ZrPtPd2 (Cmcm)

The starting structure is a calculated one from the Alexandria database (agm003628328).

Method
r2SCAN: meta-GGA DFT (VASP), gave the structure
HSE06: hybrid DFT (VASP), at the r2SCAN geometry
PBEsol: plane-wave DFT (VASP), relaxed for itself
PET-MAD-S 1.6: machine-learned potential, relaxed for itself

Computing times, on virtual CPUs of a shared AMD EPYC server
Method | k-points | One run
r2SCAN (VASP) | 8×8×8 | not given
r2SCAN (GPAW) | 8×8×8 | 11 min on 8 CPUs
PBEsol (VASP) | 8×8×8 | not given
HSE06 (VASP) | 8×8×8 | not given
PET-MAD-S 1.6 | n/a | under 1 s on 1 CPU
One run is the wall time to compute the 8-atom cell from scratch, at fixed geometry with those k-points, plus any analysis of its bands, orbitals and charges, which differs between methods. HSE06 (VASP) takes its exact exchange from every second k-point along each axis.

HSE06 tends to make a metal's bands too wide and its moments too large, so a GGA is often nearer to measurement. The density of states is a broadened average over interpolated bands, and can be 20% or more from the value at the Fermi level itself.

Structure
The crystal is orthorhombic (Cmcm). Its primitive cell in JSON:
{"lattice_angstrom": [[2.8203, -4.9207, 0.0], [2.8203, 4.9207, 0.0], [0.0, 0.0, 4.6548]], "species": ["Zr", "Zr", "Pd", "Pd", "Pd", "Pd", "Pt", "Pt"], "fractional": [[0.83, 0.17, 0.25], [0.17, 0.83, 0.75], [0.827, 0.6675, 0.25], [0.173, 0.3325, 0.75], [0.6675, 0.827, 0.75], [0.3325, 0.173, 0.25], [0.3338, 0.6662, 0.25], [0.6662, 0.3338, 0.75]]}

Stability
At 0 K, PBEsol finds no imaginary vibration at the zone centre.

Properties
Property | r2SCAN | HSE06 | PBEsol | PET-MAD-S 1.6
Formation energy (eV/atom) | −0.957 | n/a | −0.930 | −0.961
Volume per atom (Å³) | 16.15 | n/a | 15.76 | 16.21
Bulk modulus (GPa) | n/a | n/a | 212 | 164
Density of states at E_F (states/eV per atom) | 0.27 | 0.21 | 0.27 | n/a
Shear modulus (GPa) | n/a | n/a | 86 | 70
Debye temperature from elasticity (K) | n/a | n/a | 340 | 308
Highest phonon at Γ (cm⁻¹) | n/a | n/a | 207 | 185

It has no band gap in r2SCAN. It has none in HSE06 either.